Monoclinic AgCuS6 from first principles

The starting structure is a calculated one from the Alexandria database (agm005814995).

VASP relaxed the cell in r2SCAN+rVV10, with PBE PAW potentials (S, Cu, Ag), a 500 eV cutoff, Gaussian smearing of 0.1 eV. That geometry also served for the hybrid HSE06 (VASP).

Computing times, on virtual CPUs of a shared AMD EPYC server
Method | k-points | One run
r2SCAN+rVV10 (VASP) | 11×6×11 | 8.7 min on 16 CPUs
HSE06 (VASP) | 10×6×10 | 2.9 h on 16 CPUs
One run is the wall time to compute the 8-atom cell from scratch, at fixed geometry with those k-points, plus any analysis of its bands, orbitals and charges, which differs between methods. HSE06 (VASP) takes its exact exchange from every second k-point along each axis.

The formation energy's elemental references include the S8 molecule. HSE06 tends to make a metal's bands too wide and its moments too large, so a GGA is often nearer to measurement. The density of states is a broadened average over interpolated bands, and can be 20% or more from the value at the Fermi level itself. The k-mesh alone can make changes of about 3% in the density of states, so its trend here is hardly resolved.

The crystal is monoclinic (C2/m). Its primitive cell in JSON:
{"lattice_angstrom": [[3.5839, 0.0275, -0.062], [-0.056, 6.6497, -0.2916], [-1.6657, -0.5886, 7.0701]], "species": ["S", "S", "S", "S", "S", "S", "Cu", "Ag"], "fractional": [[0.3048, 0.7377, 0.6096], [0.6952, 0.2623, 0.3904], [0.3739, 0.0201, 0.7477], [0.6261, 0.9799, 0.2523], [0.4037, 0.5381, 0.8075], [0.5963, 0.4619, 0.1925], [0.0, 0.5, 0.0], [0.0, 0.0, 0.0]]}

Method | Formation energy (eV/atom) | Volume per atom (Å³) | Density of states at E_F (states/eV per atom)
r2SCAN+rVV10 | −0.103 | 20.90 | 0.33
HSE06 | n/a | n/a | 0.25

It has no band gap in r2SCAN+rVV10, and the states at the Fermi level are mainly S p. It has none in HSE06 either.